Relaxed structures: SnO2

In SnO2, one Sn atom in 8 was replaced by B, Y or Re. All runs used one cell of 24 atoms, in which the atoms and the lattice relaxed.

B substituting for Sn in SnO2 (Pbcn), 1 in 8, spin-polarized, relaxed in r2SCAN:
24
Lattice="-4.7226 -0.1043 -5.2935 4.4734 -0.0386 -5.0676 4.5582 -5.7926 0.0335" pbc="T T T"
Sn 2.11 -3.99 -9.081
Sn -0.295 -1.051 -8.996
O 3.166 -5.384 -8.259
O 3.183 -2.366 -8.252
O 1.073 -3.688 -7.354
O 0.814 -0.872 -7.251
O 5.43 -3.652 -6.968
Sn 2.235 -2.14 -6.485
B 4.69 -4.135 -5.864
O -1.388 -3.654 -5.758
O -1.063 -0.828 -5.846
O 3.398 -3.699 -5.583
O 3.402 -0.767 -5.532
O 5.339 -4.948 -4.887
O 0.965 -5.301 -4.843
O 1.153 -2.393 -4.76
O 5.708 -2.255 -4.61
Sn -0.112 -0.927 -4.078
Sn 2.06 -3.966 -3.799
O 3.324 -5.285 -2.988
O 3.204 -2.445 -2.985
O 0.962 -0.687 -2.312
Sn 4.522 -4.939 -1.292
Sn 2.235 -1.93 -1.292

B substituting for Sn in SnO2 (Pbcn), 1 in 8, spin-polarized, relaxed in PBEsol:
24
Lattice="-4.7246 -0.1108 -5.3006 4.4783 -0.043 -5.077 4.5606 -5.8013 0.0262" pbc="T T T"
Sn 2.117 -4.024 -9.101
Sn -0.276 -1.073 -9
O 3.193 -5.4 -8.256
O 3.193 -2.392 -8.273
O 1.073 -3.697 -7.377
O 0.815 -0.869 -7.255
O 5.432 -3.654 -6.985
Sn 2.235 -2.134 -6.508
B 4.694 -4.135 -5.872
O -1.091 -0.796 -5.86
O -1.373 -3.654 -5.763
O 3.397 -3.703 -5.595
O 3.408 -0.766 -5.53
O 0.984 -5.333 -4.865
O 5.341 -4.968 -4.907
O 1.145 -2.407 -4.779
O 5.701 -2.291 -4.631
Sn -0.119 -0.937 -4.092
Sn 2.061 -3.976 -3.812
O 3.313 -5.312 -2.989
O 3.214 -2.463 -2.986
O 0.972 -0.677 -2.332
Sn 4.525 -4.946 -1.302
Sn 2.23 -1.936 -1.299

B substituting for Sn in SnO2 (Pbcn), 1 in 8, spin-polarized, relaxed in r2SCAN+D3(BJ):
24
Lattice="-4.7116 -0.1034 -5.2811 4.461 -0.0389 -5.0539 4.5472 -5.7762 0.0344" pbc="T T T"
Sn 2.103 -3.98 -9.056
Sn -0.294 -1.049 -8.97
O 3.161 -5.366 -8.229
O 3.175 -2.361 -8.23
O 1.064 -3.672 -7.336
O 0.814 -0.86 -7.229
O 5.414 -3.644 -6.954
Sn 2.228 -2.133 -6.468
B 4.675 -4.129 -5.852
O -1.059 -0.818 -5.836
O -1.383 -3.639 -5.743
O 3.386 -3.692 -5.569
O 3.39 -0.763 -5.513
O 5.327 -4.937 -4.875
O 0.965 -5.29 -4.835
O 1.146 -2.389 -4.748
O 5.692 -2.251 -4.598
Sn -0.112 -0.925 -4.069
Sn 2.051 -3.957 -3.787
O 3.312 -5.275 -2.977
O 3.198 -2.441 -2.977
O 0.961 -0.683 -2.308
Sn 4.509 -4.924 -1.287
Sn 2.23 -1.921 -1.288

B substituting for Sn in SnO2 (Pbcn), 1 in 8, spin-polarized, relaxed in HSE06:
24
Lattice="-4.7179 -0.0995 -5.283 4.4675 -0.0341 -5.0563 4.5531 -5.788 0.0392" pbc="T T T"
Sn 2.105 -3.971 -9.06
Sn -0.312 -1.041 -8.99
O 3.143 -5.38 -8.257
O 3.166 -2.347 -8.231
O 1.077 -3.684 -7.331
O 0.806 -0.88 -7.239
O 5.427 -3.641 -6.944
Sn 2.235 -2.147 -6.462
B 4.69 -4.118 -5.839
O -1.024 -0.856 -5.843
O -1.396 -3.655 -5.746
O 3.397 -3.69 -5.564
O 3.399 -0.767 -5.532
O 5.331 -4.929 -4.865
O 0.949 -5.28 -4.818
O 1.162 -2.384 -4.739
O 5.703 -2.237 -4.599
Sn -0.115 -0.922 -4.067
Sn 2.057 -3.957 -3.781
O 3.326 -5.269 -2.981
O 3.195 -2.435 -2.975
O 0.954 -0.689 -2.3
Sn 4.517 -4.933 -1.284
Sn 2.241 -1.918 -1.282

B substituting for Sn in SnO2 (Pbcn), 1 in 8, spin-polarized, relaxed in HISS:
24
Lattice="-4.7023 -0.0868 -5.2458 4.4662 -0.0226 -5.0329 4.5448 -5.7307 0.0456" pbc="T T T"
Sn 2.105 -3.913 -9.006
Sn -0.325 -1.021 -8.963
O 3.136 -5.32 -8.209
O 3.173 -2.321 -8.174
O 1.084 -3.623 -7.279
O 0.929 -0.821 -7.28
O 5.428 -3.6 -6.906
Sn 2.277 -2.153 -6.405
B 4.697 -4.082 -5.805
O -1.043 -0.834 -5.763
O -1.404 -3.611 -5.704
O 3.409 -3.655 -5.516
O 3.403 -0.752 -5.519
O 0.918 -5.197 -4.77
O 5.34 -4.883 -4.832
O 1.18 -2.342 -4.712
O 5.685 -2.207 -4.572
Sn -0.127 -0.91 -4.046
Sn 2.036 -3.911 -3.726
O 3.329 -5.194 -2.959
O 3.184 -2.391 -2.947
O 0.941 -0.678 -2.281
Sn 4.504 -4.867 -1.277
Sn 2.245 -1.856 -1.253

Y substituting for Sn in SnO2 (Pbcn), 1 in 8, spin-polarized, relaxed in r2SCAN:
24
Lattice="-4.7678 0 -5.2508 4.8618 0 -5.3358 4.8148 -5.7739 -0.0425" pbc="T T T"
Sn 2.49 -3.851 -9.285
Sn 0.113 -0.981 -9.308
O 3.748 -5.226 -8.51
O 3.603 -2.333 -8.333
O 1.211 -0.66 -7.604
O 1.374 -3.541 -7.533
Y 4.874 -4.684 -6.659
Sn 2.406 -1.926 -6.631
O 3.779 -0.633 -5.799
O -1.256 -3.541 -5.7
O 3.442 -3.409 -5.666
O -1.093 -0.66 -5.629
O 6.144 -2.333 -4.986
O 1.131 -5.135 -4.866
O 1.287 -2.227 -4.885
O 5.999 -5.226 -4.808
Sn 2.443 -3.795 -3.991
Sn 0.004 -0.981 -3.925
O 3.754 -5.135 -3.116
O 3.599 -2.227 -3.097
O 1.443 -3.409 -2.316
O 1.107 -0.633 -2.184
Sn 4.827 -4.814 -1.366
Sn 2.479 -1.926 -1.352

Y substituting for Sn in SnO2 (Pbcn), 1 in 8, spin-polarized, relaxed in PBEsol:
24
Lattice="-4.7723 0 -5.2526 4.8762 0 -5.3465 4.8243 -5.7724 -0.047" pbc="T T T"
Sn 2.503 -3.874 -9.298
Sn 0.121 -0.983 -9.313
O 3.77 -5.231 -8.503
O 3.621 -2.343 -8.342
O 1.218 -0.638 -7.607
O 1.376 -3.529 -7.55
Y 4.889 -4.67 -6.671
Sn 2.417 -1.916 -6.643
O 3.789 -0.624 -5.801
O -1.246 -3.529 -5.699
O 3.46 -3.402 -5.677
O -1.088 -0.638 -5.642
O 6.157 -2.343 -5.001
O 1.151 -5.149 -4.882
O 1.286 -2.243 -4.9
O 6.008 -5.231 -4.84
Sn 2.451 -3.8 -3.998
Sn 0.009 -0.983 -3.935
O 3.751 -5.149 -3.114
O 3.616 -2.243 -3.096
O 1.442 -3.402 -2.319
O 1.114 -0.624 -2.195
Sn 4.837 -4.81 -1.372
Sn 2.486 -1.916 -1.353

Y substituting for Sn in SnO2 (Pbcn), 1 in 8, spin-polarized, relaxed in r2SCAN+D3(BJ):
24
Lattice="-4.7571 0 -5.239 4.8493 0 -5.3223 4.8032 -5.7585 -0.0417" pbc="T T T"
Sn 2.482 -3.843 -9.262
Sn 0.111 -0.982 -9.285
O 3.733 -5.219 -8.485
O 3.596 -2.331 -8.31
O 1.211 -0.652 -7.588
O 1.368 -3.528 -7.517
Y 4.861 -4.667 -6.642
Sn 2.399 -1.918 -6.614
O 3.767 -0.627 -5.784
O -1.253 -3.528 -5.685
O 3.438 -3.395 -5.65
O -1.095 -0.652 -5.614
O 6.125 -2.331 -4.975
O 1.13 -5.125 -4.855
O 1.278 -2.227 -4.877
O 5.988 -5.219 -4.8
Sn 2.436 -3.787 -3.981
Sn 0.004 -0.982 -3.916
O 3.743 -5.125 -3.108
O 3.594 -2.227 -3.086
O 1.435 -3.395 -2.313
O 1.105 -0.627 -2.179
Sn 4.815 -4.797 -1.362
Sn 2.474 -1.918 -1.349

Y substituting for Sn in SnO2 (Pbcn), 1 in 8, spin-polarized, relaxed in HSE06:
24
Lattice="-4.7395 0 -5.2386 4.8307 0 -5.3213 4.7851 -5.8029 -0.0414" pbc="T T T"
Sn 2.472 -3.797 -9.261
Sn 0.112 -1.001 -9.3
O 3.704 -5.229 -8.525
O 3.577 -2.332 -8.301
O 1.185 -0.683 -7.587
O 1.37 -3.566 -7.51
Y 4.842 -4.742 -6.641
Sn 2.38 -1.945 -6.597
O 3.745 -0.643 -5.783
O -1.256 -3.566 -5.69
O 3.422 -3.447 -5.657
O -1.071 -0.683 -5.613
O 6.108 -2.332 -4.982
O 1.288 -2.224 -4.859
O 5.98 -5.229 -4.757
O 1.093 -5.146 -4.832
Sn 2.427 -3.809 -3.981
Sn 0.002 -1.001 -3.9
O 3.761 -5.146 -3.129
O 3.566 -2.224 -3.102
O 1.431 -3.447 -2.304
O 1.109 -0.643 -2.178
Sn 4.797 -4.855 -1.361
Sn 2.473 -1.945 -1.364

Y substituting for Sn in SnO2 (Pbcn), 1 in 8, spin-polarized, relaxed in HISS:
24
Lattice="-4.683 0 -5.1968 4.7945 0 -5.2984 4.7387 -5.7814 -0.0508" pbc="T T T"
Sn 0.124 -1.001 -9.257
Sn 2.467 -3.743 -9.209
O 3.656 -5.208 -8.508
O 3.556 -2.31 -8.251
O 1.374 -3.552 -7.462
O 1.179 -0.692 -7.55
Y 4.808 -4.739 -6.61
Sn 2.366 -1.939 -6.551
O 3.72 -0.646 -5.764
O -1.235 -3.552 -5.657
O 3.403 -3.438 -5.625
O -1.04 -0.692 -5.569
O 6.061 -2.31 -4.969
O 1.089 -5.127 -4.804
O 1.286 -2.212 -4.826
O 5.961 -5.208 -4.713
Sn 2.411 -3.805 -3.961
Sn 0.016 -1.001 -3.861
O 3.734 -5.127 -3.118
O 3.536 -2.212 -3.096
O 1.419 -3.438 -2.297
O 1.103 -0.646 -2.158
Sn 4.753 -4.837 -1.363
Sn 2.456 -1.939 -1.371

Re substituting for Sn in SnO2 (Pbcn), 1 in 8, spin-polarized, relaxed in r2SCAN:
24
Lattice="-4.7141 0 -5.2484 4.703 0 -5.2383 4.7086 -5.7356 0.0051" pbc="T T T"
Sn 2.345 -3.813 -9.173
Sn -0.008 -0.943 -9.173
O 3.642 -5.1 -8.254
O 3.42 -2.238 -8.286
O 1.261 -3.478 -7.452
O 1.073 -0.599 -7.434
Re 4.702 -4.843 -6.549
Sn 2.365 -1.934 -6.548
O -1.275 -3.478 -5.657
O 3.457 -3.511 -5.66
O -1.087 -0.599 -5.674
O 3.613 -0.61 -5.643
O 1.079 -5.12 -4.835
O 5.762 -5.1 -4.844
O 1.27 -2.249 -4.832
O 5.984 -2.238 -4.812
Sn 2.35 -3.817 -3.93
Sn -0.006 -0.943 -3.935
O 3.621 -5.12 -3.025
O 3.431 -2.249 -3.028
O 1.243 -3.511 -2.2
O 1.087 -0.61 -2.217
Sn 4.707 -4.789 -1.306
Sn 2.335 -1.934 -1.312

Re substituting for Sn in SnO2 (Pbcn), 1 in 8, spin-polarized, relaxed in PBEsol:
24
Lattice="-4.7396 0 -5.2768 4.7063 0 -5.2468 4.723 -5.7499 0.015" pbc="T T T"
Sn 2.332 -3.828 -9.201
Sn -0.031 -0.95 -9.201
O 3.416 -2.249 -8.309
O 3.64 -5.113 -8.24
O 1.243 -3.469 -7.48
O 1.05 -0.575 -7.446
Re 4.702 -4.851 -6.562
Sn 2.36 -1.928 -6.571
O -1.284 -3.469 -5.674
O 3.474 -3.543 -5.699
O -1.091 -0.575 -5.708
O 3.605 -0.602 -5.643
O 1.076 -5.144 -4.854
O 5.765 -5.113 -4.884
O 1.268 -2.272 -4.849
O 5.988 -2.249 -4.816
Sn -0.01 -0.95 -3.953
Sn 2.349 -3.838 -3.939
O 3.622 -5.144 -3.024
O 3.43 -2.272 -3.028
O 1.224 -3.543 -2.178
O 1.093 -0.602 -2.235
Sn 4.719 -4.794 -1.3
Sn 2.338 -1.928 -1.307

Re substituting for Sn in SnO2 (Pbcn), 1 in 8, spin-polarized, relaxed in r2SCAN+D3(BJ):
24
Lattice="-4.7019 0 -5.2373 4.6911 0 -5.2274 4.6965 -5.7215 0.0049" pbc="T T T"
Sn 2.339 -3.805 -9.154
Sn -0.008 -0.942 -9.154
O 3.413 -2.235 -8.268
O 3.63 -5.09 -8.237
O 1.256 -3.468 -7.437
O 1.073 -0.596 -7.42
Re 4.69 -4.83 -6.535
Sn 2.359 -1.928 -6.535
O -1.087 -0.596 -5.661
O -1.27 -3.468 -5.644
O 3.45 -3.499 -5.647
O 3.602 -0.607 -5.631
O 1.079 -5.11 -4.825
O 5.75 -5.09 -4.834
O 1.265 -2.245 -4.823
O 5.966 -2.235 -4.803
Sn 2.344 -3.808 -3.922
Sn -0.006 -0.942 -3.927
O 3.61 -5.11 -3.018
O 3.424 -2.245 -3.021
O 1.238 -3.499 -2.197
O 1.086 -0.607 -2.213
Sn 4.695 -4.776 -1.303
Sn 2.329 -1.928 -1.309

Re substituting for Sn in SnO2 (Pbcn), 1 in 8, spin-polarized, relaxed in HSE06:
24
Lattice="-4.7049 0 -5.234 4.6933 0 -5.2235 4.6991 -5.7251 0.0053" pbc="T T T"
Sn 2.339 -3.804 -9.148
Sn -0.009 -0.938 -9.148
O 3.408 -2.227 -8.265
O 3.636 -5.086 -8.235
O 1.262 -3.478 -7.429
O 1.066 -0.604 -7.41
Re 4.692 -4.84 -6.531
Sn 2.36 -1.933 -6.53
O -1.08 -0.604 -5.662
O -1.277 -3.478 -5.643
O 3.443 -3.51 -5.646
O 3.612 -0.617 -5.63
O 1.072 -5.104 -4.818
O 5.748 -5.086 -4.826
O 1.271 -2.238 -4.815
O 5.976 -2.227 -4.796
Sn 2.345 -3.807 -3.919
Sn -0.006 -0.938 -3.924
O 3.618 -5.104 -3.02
O 3.419 -2.238 -3.022
O 1.247 -3.51 -2.191
O 1.079 -0.617 -2.207
Sn 4.698 -4.782 -1.302
Sn 2.33 -1.933 -1.308

Re substituting for Sn in SnO2 (Pbcn), 1 in 8, spin-polarized, relaxed in HISS:
24
Lattice="-4.6729 0 -5.1995 4.6658 0 -5.193 4.6693 -5.6897 0.0033" pbc="T T T"
Sn 2.328 -3.778 -9.092
Sn -0.006 -0.933 -9.093
O 3.614 -5.051 -8.196
O 3.388 -2.209 -8.216
O 1.261 -3.463 -7.38
O 1.062 -0.61 -7.366
Re 4.665 -4.808 -6.492
Sn 2.346 -1.922 -6.49
O -1.27 -3.463 -5.611
O 3.417 -3.487 -5.611
O -1.071 -0.61 -5.624
O 3.595 -0.619 -5.604
O 1.064 -5.066 -4.785
O 5.716 -5.051 -4.788
O 1.267 -2.218 -4.783
O 5.942 -2.209 -4.768
Sn 2.332 -3.782 -3.896
Sn -0.003 -0.933 -3.897
O 3.6 -5.066 -3.007
O 3.397 -2.218 -3.008
O 1.247 -3.487 -2.181
O 1.069 -0.619 -2.188
Sn 4.668 -4.752 -1.296
Sn 2.318 -1.922 -1.301
